Computed properties of BaCP2 (R-3m)

BaCP2 was derived from CaCP2 (R-3m; itself made from CaCN2 by substitution) by replacing Ca by Ba.

Method
PBEsol: plane-wave DFT (GPAW), gave the structure
HSE06@PBE: hybrid DFT (GPAW), at the PBEsol geometry
SevenNet-0: machine-learned potential, relaxed for itself
LAK: meta-GGA DFT (VASP), at the PBEsol geometry

Computing times, on virtual CPUs of a shared server
Method | k-points | One run
PBEsol (GPAW) | 8×8×8 | 92 s on 2 CPUs
LAK (VASP) | 8×8×8 | not given
HSE06@PBE (GPAW) | 5×5×5 | 2.7 min on 2 CPUs
SevenNet-0 | n/a | under 1 s on 1 CPU
One run is the wall time to compute the 4-atom cell from scratch, at fixed geometry with those k-points, plus any analysis of its bands, orbitals and charges, which differs between methods.

The formation energy's elemental references include diamond-cubic C and orthorhombic P.

Structure
The crystal is trigonal (R-3m). Its primitive cell in fractional coordinates:
a, b, c = 5.189, 5.189, 6.495 Å; α, β, γ = 113.54°, 90°, 120°
C 0.5 0 0.5
P 0.5954 0.1908 0.7862
P 0.4046 0.8092 0.2138
Ba 0 0 0

Ba has 6 P at 3.24 Å.

Stability
At 0 K, PBEsol finds no imaginary vibration at the zone centre, though local-orbital revPBE in the program SIESTA finds almost no stiffness against one strain.

Properties
Property | Method and value
Band gap (eV) | PBEsol gives 0.65, HSE06@PBE gives 1.26, LAK gives 0.99
Formation energy (eV/atom) | PBEsol gives −0.032, SevenNet-0 gives −0.141
Volume per atom (Å³) | PBEsol gives 33.59, SevenNet-0 gives 35.17
Harmonic-mean electron mass (m_e) | PBEsol gives 0.186, LAK gives 0.239
Harmonic-mean hole mass (m_e) | PBEsol gives 0.19, LAK gives 0.24
Highest TO phonon at Γ (cm⁻¹) | PBEsol gives 1261, SevenNet-0 gives 1301

In PBEsol the gap is direct; the valence edge is mainly P p; the conduction edge is mainly C p and Ba d. Local-orbital revPBE in the program SIESTA disagrees on the formation energy, giving −0.267 eV/atom.